CsMnVF6 (P-31m)

CsMnVF6 was derived from KMnVF6 (P312) by replacing K by Cs, then rearranging the V and Mn atoms into a pattern of space group P-31m.

VASP relaxed the cell in r2SCAN, with PBE PAW potentials (F, V_sv, Mn_pv, Cs_sv), a 520 eV cutoff, Gaussian smearing of 0.1 eV. A copy was also relaxed with PBEsol (VASP) and the machine-learned potential SevenNet-0.

Computing times, on virtual CPUs of a shared Intel Xeon server
Method | k-points | One run
r2SCAN (VASP) | 6×6×3 | not given
r2SCAN (GPAW) | 6×6×3 | 43 min on 8 CPUs
PBEsol (VASP) | 6×6×3 | not given
SevenNet-0 | n/a | under 1 s on 1 CPU
One run is the wall time to compute the 18-atom cell from scratch, at fixed geometry with those k-points, plus any analysis of its bands, orbitals and charges, which differs between methods.

r2SCAN often misses the gap of magnetic compounds like this one. The formation energy's elemental references include antiferromagnetic fcc Mn. The spins were started parallel, and another order may lie lower.

{"space_group": "P-31m (No. 162)", "abc_angstrom": [5.481, 5.481, 12.786], "angles": [90, 90, 120], "sites": [["F", "6k", 0, 0.385, 0.0825], ["F", "6k", 0, 0.3957, 0.5894], ["Cs", "2e", 0, 0, 0.2598], ["V", "2c", 0.3333, 0.6667, 0], ["Mn", "2d", 0.3333, 0.6667, 0.5]]}

At 0 K, SevenNet-0 finds no imaginary vibration in a supercell of 72 atoms. In r2SCAN another ordering, of space group P-31c, lies 40 meV/atom lower.

Property | r2SCAN | PBEsol | SevenNet-0
Formation energy (eV/atom) | −3.071 | −2.637 | n/a
Spin moment per atom (μB) | 0.78 | 0.78 | n/a
Volume per atom (Å³) | 18.48 | 18.16 | 20.35
Bulk modulus (GPa) | n/a | n/a | 29

It has no band gap in r2SCAN, and the states at the Fermi level are mainly V d and Mn d. The hybrid HSE06 in the program VASP has no result, as it failed a test of convergence. PBEsol+DMFT in the program w2dynamics has no result, as it moved more charge than its fixed density allows.

A sample of this composition has been made, with a cell that fits Fd-3m (Dahlke et al., 2006).